Relaxed structures from a DFT study of N on O's site in Pb2ZrTiO6 (R3m)

They can include metastable forms and reference structures, such as a clean host or a free molecule. Learned potentials proposed many of the starting structures, and made any amorphous part.

A periodic cell (NO35Pb12Ti6Zr6, charge +5), relaxed in DD-RSH-CAM:
60
Lattice="5.7339 -6.621 -4.7477 -2.867 8.2762 -4.7477 5.7339 6.621 4.7477" pbc="T T T"
O 4.218 2.455 -7.656
Ti 2.85 1.699 -6.286
O 4.259 5.941 -5.487
O 5.658 -1.583 -5.416
O 2.739 3.349 -5.354
O 1.338 5.81 -5.293
O 4.217 0.995 -5.194
O 7.135 5.783 -5.232
Pb 0.162 3.379 -4.807
Pb 3.114 8.143 -4.824
Pb 5.876 3.292 -4.746
Pb -2.795 8.312 -4.712
Zr 5.501 0.039 -4.115
Zr 2.988 4.936 -3.963
Zr 8.632 5.04 -3.863
O 4.186 -0.857 -2.851
O 5.885 1.618 -2.864
O 4.381 3.951 -2.899
O 7.156 4.017 -2.866
O 1.39 4.172 -2.886
O 2.901 6.621 -2.832
O 8.527 6.748 -2.808
O 4.211 9.073 -2.823
O 7.205 9.08 -2.83
O 1.541 8.957 -2.733
Pb 2.994 1.725 -2.583
O 0.192 1.761 -2.636
Pb 8.317 1.874 -2.584
Pb 0.358 6.468 -2.563
Pb 5.337 -3.353 -2.425
Pb 5.908 6.752 -2.363
Ti -0.238 3.406 -1.586
Ti 2.848 -1.628 -1.535
Ti 2.945 8.433 -1.485
Ti 8.776 -1.579 -1.354
Ti 5.67 3.305 -1.438
O 2.712 0.016 -0.612
O 4.282 2.421 -0.561
O 5.691 4.94 -0.566
Pb 3.139 5.454 -0.603
O 4.27 12.428 -0.559
O 8.48 -0.002 -0.515
O 7.154 2.548 -0.529
O 10.098 2.546 -0.456
O 1.539 7.339 -0.495
O 4.319 7.444 -0.503
O 7.167 7.474 -0.505
O 2.853 9.916 -0.487
Pb 8.338 5.001 -0.098
O 1.534 2.906 -0.041
Zr 3.051 1.322 0.842
Zr 8.597 1.674 0.828
N 1.76 3.752 0.845
Zr 5.663 6.737 1.038
O 2.616 3.39 1.672
O 8.53 3.389 1.934
O 7.13 5.64 1.864
O 4.015 5.763 1.906
O 4.347 10.647 1.905
Pb 5.984 3.404 2.256

A periodic cell (NO35Pb12Ti6Zr6, charge +4, net moment 1 μB), relaxed in DD-RSH-CAM:
60
Lattice="5.7339 -6.621 -4.7477 -2.867 8.2762 -4.7477 5.7339 6.621 4.7477" pbc="T T T"
O 4.091 2.607 -7.675
Ti 2.793 1.714 -6.316
O 4.172 0.935 -5.397
O 2.768 3.371 -5.356
O 4.286 5.821 -5.344
O 5.882 -1.78 -5.248
O 7.095 5.649 -5.234
O 1.294 5.924 -5.16
Pb 6.063 3.427 -4.929
Pb 0.201 3.234 -4.83
Pb 3.08 8.178 -4.672
Zr 5.657 0.048 -4.633
Zr 3.086 4.859 -3.904
Zr 8.703 4.945 -3.778
Pb 0.455 6.391 -3.035
O 1.604 -0.751 -2.899
O 7.151 3.871 -2.889
O 1.4 4.203 -2.916
O 8.471 6.719 -2.87
O 7.157 9.018 -2.869
O 4.398 -0.618 -2.798
O 4.49 3.969 -2.831
O 2.846 6.689 -2.842
O 4.244 9.149 -2.789
O 1.492 9.178 -2.757
O 5.779 1.054 -2.724
Pb 5.94 -3.412 -2.525
Pb 2.707 1.516 -2.503
Pb 5.901 6.819 -2.46
Pb 2.946 11.31 -2.479
N 5.606 -0.25 -2.395
Pb 8.574 1.735 -2.42
Ti -0.009 3.244 -1.525
Ti 2.991 8.271 -1.452
Ti 2.765 -1.719 -1.449
Ti 8.764 -1.716 -1.421
Ti 5.731 3.441 -1.41
O 8.461 -0.053 -0.555
O 10.103 2.41 -0.559
O 1.522 2.549 -0.631
O 7.206 2.569 -0.55
O 7.131 7.539 -0.578
O 2.774 0.018 -0.521
O 5.873 5.003 -0.522
O 1.556 7.533 -0.489
O 4.353 7.506 -0.521
O 2.859 9.944 -0.54
O 4.28 12.45 -0.5
O 4.343 2.658 -0.449
Pb 2.851 4.64 -0.251
Pb 8.344 4.934 -0.066
Pb 0.075 0.009 -0.019
Zr 2.91 1.603 0.854
Zr 8.644 1.724 0.852
Zr 5.619 6.611 0.945
O 2.642 3.53 1.849
O 8.579 3.495 1.891
O 5.854 8.377 1.891
O 4.115 5.779 1.968
O 4.419 10.684 1.965

A periodic cell (NO35Pb12Ti6Zr6, charge +3, net moment 2 μB), relaxed in DD-RSH-CAM:
60
Lattice="5.7339 -6.621 -4.7477 -2.867 8.2762 -4.7477 5.7339 6.621 4.7477" pbc="T T T"
O 4.174 2.564 -7.664
Pb 3.108 4.678 -7.308
Ti 2.806 1.621 -6.28
O 4.303 5.845 -5.352
O 4.228 0.922 -5.296
O 2.804 3.335 -5.325
O 5.871 -1.632 -5.235
O 7.126 5.745 -5.24
O 1.262 5.889 -5.142
Pb 0.142 3.173 -4.796
Pb 5.971 3.445 -4.798
Pb 3.096 8.21 -4.76
Pb -2.763 8.265 -4.752
Zr 5.727 0.25 -4.327
Zr 2.997 4.914 -3.961
Zr 8.713 4.961 -3.804
O 5.871 1.75 -2.876
O 7.146 4.13 -2.856
Pb 0.392 6.417 -2.854
O 2.867 6.749 -2.879
O 8.569 6.757 -2.868
O 7.241 9.074 -2.855
O 4.463 4.147 -2.844
O 1.416 4.227 -2.838
O 1.545 9.173 -2.8
O 4.221 9.166 -2.842
O 4.313 -0.812 -2.741
N 5.511 -1.008 -2.465
Pb 2.57 1.527 -2.499
Pb 2.962 11.306 -2.497
Pb 8.64 1.694 -2.379
Pb 5.826 6.515 -2.407
Ti 5.724 3.199 -1.582
Ti -0.006 3.391 -1.453
Ti 2.997 8.276 -1.492
Ti 2.75 -1.752 -1.423
Ti 8.76 -1.734 -1.445
O 8.439 0.006 -0.622
O 1.495 2.589 -0.598
O 7.215 2.578 -0.556
O 4.372 7.508 -0.563
O 7.173 7.499 -0.563
O 2.752 0.019 -0.544
O 10.088 2.499 -0.546
O 4.333 2.606 -0.517
O 5.841 4.997 -0.549
O 1.564 7.51 -0.537
O 2.9 9.956 -0.547
O 4.234 12.48 -0.51
Pb 2.915 4.643 -0.309
Pb 8.268 4.86 -0.133
Zr 2.949 1.592 0.844
Zr 8.674 1.688 0.883
Zr 5.621 6.558 0.919
O 2.701 3.514 1.841
O 8.525 3.448 1.92
O 4.055 5.823 1.923
O 7.303 5.849 1.855
O 5.857 8.376 1.871
O 4.468 10.75 1.954

A periodic cell (NO35Pb12Ti6Zr6, charge +2, net moment 1 μB), relaxed in DD-RSH-CAM:
60
Lattice="5.7339 -6.621 -4.7477 -2.867 8.2762 -4.7477 5.7339 6.621 4.7477" pbc="T T T"
O 4.267 2.353 -7.661
Pb 2.701 4.811 -7.176
Ti 2.738 1.628 -6.24
O 5.694 -1.646 -5.271
O 4.252 0.839 -5.349
O 2.924 3.294 -5.284
O 4.383 5.745 -5.283
O 7.171 5.73 -5.309
O 1.441 5.831 -5.337
Pb 5.449 3.51 -4.895
Zr 5.798 0.237 -4.188
Zr 8.495 4.904 -3.886
Zr 2.729 5.01 -3.868
O 3.014 -3.105 -2.877
O 1.64 -0.812 -2.871
O 5.665 1.791 -2.877
O 4.385 4.203 -2.865
O 8.637 6.691 -2.851
O 2.934 6.767 -2.886
O 7.279 9.109 -2.857
O 1.569 9.195 -2.873
N 7.192 -0.815 -2.792
O 1.362 4.061 -2.808
O 7.089 4.104 -2.791
O 4.253 9.125 -2.803
Pb -0.396 6.664 -2.667
O 5.9 -0.989 -2.516
Pb 2.55 1.701 -2.509
Pb 8.649 1.685 -2.378
Pb 5.533 6.523 -2.446
Ti 5.646 3.225 -1.614
Ti -0.056 3.423 -1.461
Ti 2.898 8.289 -1.516
Ti 2.697 -1.737 -1.435
Ti 8.625 -1.655 -1.413
O 3.009 -0.028 -0.624
O 1.415 2.486 -0.574
O 10.052 2.456 -0.575
O 1.51 7.516 -0.598
O 4.328 7.478 -0.559
O 2.953 9.935 -0.557
O 8.645 -0.016 -0.501
O 7.189 2.549 -0.548
O 4.296 2.594 -0.547
O 5.778 4.983 -0.543
O 7.178 7.477 -0.528
O 4.335 12.463 -0.427
Pb 8.237 4.829 -0.248
Pb 2.908 4.827 -0.071
Pb 5.623 -0.016 -0.033
Pb 11.331 0.069 -0.015
Pb 5.576 9.799 -0.015
Zr 2.818 1.629 0.807
Zr 8.541 1.693 0.9
Zr 5.684 6.55 0.907
O 2.916 3.395 1.849
O 4.152 5.768 1.899
O 5.768 8.34 1.857
O 4.366 10.707 1.906
Pb 5.471 3.1 2.221

A periodic cell (NO35Pb12Ti6Zr6, charge +1), relaxed in DD-RSH-CAM:
60
Lattice="5.7339 -6.621 -4.7477 -2.867 8.2762 -4.7477 5.7339 6.621 4.7477" pbc="T T T"
O 4.296 2.349 -7.631
Ti 2.76 1.656 -6.241
O 5.755 -1.644 -5.301
O 4.273 0.832 -5.339
O 2.963 3.294 -5.269
O 1.464 5.836 -5.339
O 4.393 5.769 -5.28
O 7.197 5.782 -5.307
Pb 5.44 3.484 -4.898
Zr 5.809 0.225 -4.158
Zr 8.489 4.892 -3.897
Zr 2.737 5.014 -3.874
O 3.049 -3.092 -2.869
O 5.738 1.828 -2.896
O 4.4 4.19 -2.865
O 8.655 6.693 -2.855
O 2.956 6.762 -2.873
O 1.59 9.165 -2.863
N 7.259 -0.779 -2.804
O 1.405 4.038 -2.83
O 7.103 4.141 -2.773
O 4.294 9.131 -2.769
O 7.293 9.099 -2.839
Pb -0.413 6.616 -2.659
Pb 5.552 -3.37 -2.484
O 5.845 -0.977 -2.52
Pb 2.522 1.762 -2.535
Pb 5.515 6.555 -2.452
Pb 8.445 1.504 -2.428
Ti 5.631 3.261 -1.592
Ti 2.882 8.295 -1.558
Ti 2.689 -1.733 -1.452
Ti 8.586 -1.651 -1.456
Ti -0.098 3.381 -1.477
O 3.046 -0.047 -0.612
O 1.458 2.499 -0.564
O 1.557 7.496 -0.56
O 4.358 7.5 -0.555
O 2.938 9.937 -0.555
O 8.72 0.002 -0.453
O 4.37 2.509 -0.544
O 7.209 2.541 -0.537
O 10.104 2.496 -0.516
O 5.822 4.977 -0.532
O 7.202 7.484 -0.524
O 4.352 12.454 -0.436
Pb 8.228 4.809 -0.278
Pb 5.563 -0.024 -0.148
Pb 11.259 0.005 -0.031
Pb 2.677 4.886 -0.018
Pb 5.546 9.785 -0.038
Zr 2.81 1.607 0.806
Zr 8.55 1.688 0.898
Zr 5.673 6.556 0.894
O 2.985 3.344 1.896
O 4.145 5.803 1.904
O 7.352 5.796 1.89
O 5.806 8.35 1.87
O 4.403 10.748 1.905
Pb 5.418 3.115 2.194

A periodic cell (NO35Pb12Ti6Zr6, net moment 1 μB), relaxed in DD-RSH-CAM:
60
Lattice="5.7339 -6.621 -4.7477 -2.867 8.2762 -4.7477 5.7339 6.621 4.7477" pbc="T T T"
O 4.22 2.421 -7.642
Ti 2.865 1.674 -6.254
O 4.28 0.831 -5.354
O 5.74 -1.674 -5.328
O 2.841 3.303 -5.342
O 7.209 5.732 -5.319
O 1.464 5.819 -5.345
O 4.373 5.715 -5.248
Pb 5.751 -6.589 -4.731
Pb 0.021 3.316 -4.722
Pb 5.779 3.385 -4.741
Pb 2.854 8.282 -4.739
Zr 5.643 0.048 -3.908
Zr 8.628 4.984 -3.861
Zr 2.896 4.957 -3.85
O 4.17 -0.875 -2.902
O 5.761 1.72 -2.865
O 4.392 4.04 -2.857
O 7.121 4.045 -2.891
O 1.349 4.081 -2.885
O 2.843 6.697 -2.885
O 8.588 6.714 -2.886
O 1.506 9.028 -2.878
O 4.23 9.006 -2.879
O 7.248 9.028 -2.893
N 7.23 -0.954 -2.83
Pb 5.708 -3.23 -2.37
Pb 2.854 1.707 -2.374
Pb 8.612 1.777 -2.398
Pb 0.08 6.69 -2.421
Pb 5.754 6.679 -2.385
Ti 8.609 -1.671 -1.454
Ti 2.871 -1.635 -1.495
Ti 0.008 3.329 -1.482
Ti 5.728 3.312 -1.485
Ti 2.876 8.295 -1.491
O 2.863 -0.014 -0.589
O 8.591 -0.038 -0.585
O 1.433 2.473 -0.584
O 4.337 2.452 -0.571
O 7.185 2.472 -0.585
O 10.051 2.464 -0.589
O 5.78 4.937 -0.586
O 1.437 7.439 -0.602
O 4.282 7.41 -0.571
O 7.175 7.448 -0.591
O 2.882 9.893 -0.577
O 4.338 12.4 -0.573
Pb 8.562 4.955 0.011
Pb 2.861 5.08 0.039
Zr 8.597 1.649 0.886
Zr 2.868 1.685 0.891
Zr 5.737 6.624 0.893
O 2.869 3.4 1.89
O 8.627 3.39 1.86
O 4.285 5.688 1.898
O 7.241 5.7 1.871
O 5.767 8.364 1.862
O 4.379 10.657 1.878
Pb 5.734 3.399 2.356

A periodic cell (NO35Pb12Ti6Zr6, charge -1), relaxed in DD-RSH-CAM:
60
Lattice="5.7339 -6.621 -4.7477 -2.867 8.2762 -4.7477 5.7339 6.621 4.7477" pbc="T T T"
O 4.218 2.412 -7.593
Ti 2.868 1.709 -6.239
O 5.717 -1.673 -5.365
O 4.275 0.793 -5.35
O 2.851 3.244 -5.271
O 4.391 5.705 -5.278
O 1.492 5.849 -5.348
O 7.248 5.773 -5.317
Pb 2.861 -1.568 -4.754
Pb 0.012 3.33 -4.722
Pb 5.702 3.426 -4.75
Pb 8.472 8.202 -4.747
Zr 5.747 0.045 -3.883
Zr 8.596 4.935 -3.878
Zr 2.867 4.993 -3.87
O 4.243 -0.905 -2.919
O 5.783 1.757 -2.883
O 1.362 4.1 -2.9
O 4.376 4.052 -2.865
O 7.089 4.072 -2.88
O 2.902 6.716 -2.883
O 8.638 6.681 -2.908
O 1.527 9.038 -2.901
O 4.255 9.016 -2.871
O 7.216 8.972 -2.877
N 7.262 -0.934 -2.832
Pb 5.714 -3.016 -2.462
Pb 8.431 1.605 -2.406
Pb 2.833 1.737 -2.39
Pb -0.086 6.611 -2.412
Pb 5.715 6.753 -2.407
Ti 2.83 -1.652 -1.493
Ti 8.533 -1.608 -1.532
Ti -0.041 3.293 -1.492
Ti 5.716 3.341 -1.485
Ti 2.857 8.279 -1.5
O 2.89 -0.003 -0.593
O 4.353 2.436 -0.583
O 7.175 2.438 -0.586
O 1.467 2.527 -0.575
O 5.763 4.921 -0.554
O 1.454 7.426 -0.606
O 4.304 7.443 -0.568
O 7.185 7.405 -0.591
O 2.861 9.89 -0.584
O 8.675 -0.023 -0.546
O 10.088 2.467 -0.545
O 4.387 12.402 -0.543
Pb 5.672 0.068 0.006
Pb 2.782 4.997 0.03
Zr 2.812 1.626 0.881
Zr 8.591 1.699 0.9
Zr 5.739 6.624 0.878
O 3.003 3.345 1.893
O 8.655 3.414 1.882
O 4.3 5.695 1.906
O 7.279 5.737 1.87
O 5.803 8.366 1.868
O 4.404 10.674 1.865
Pb 5.542 3.371 2.306
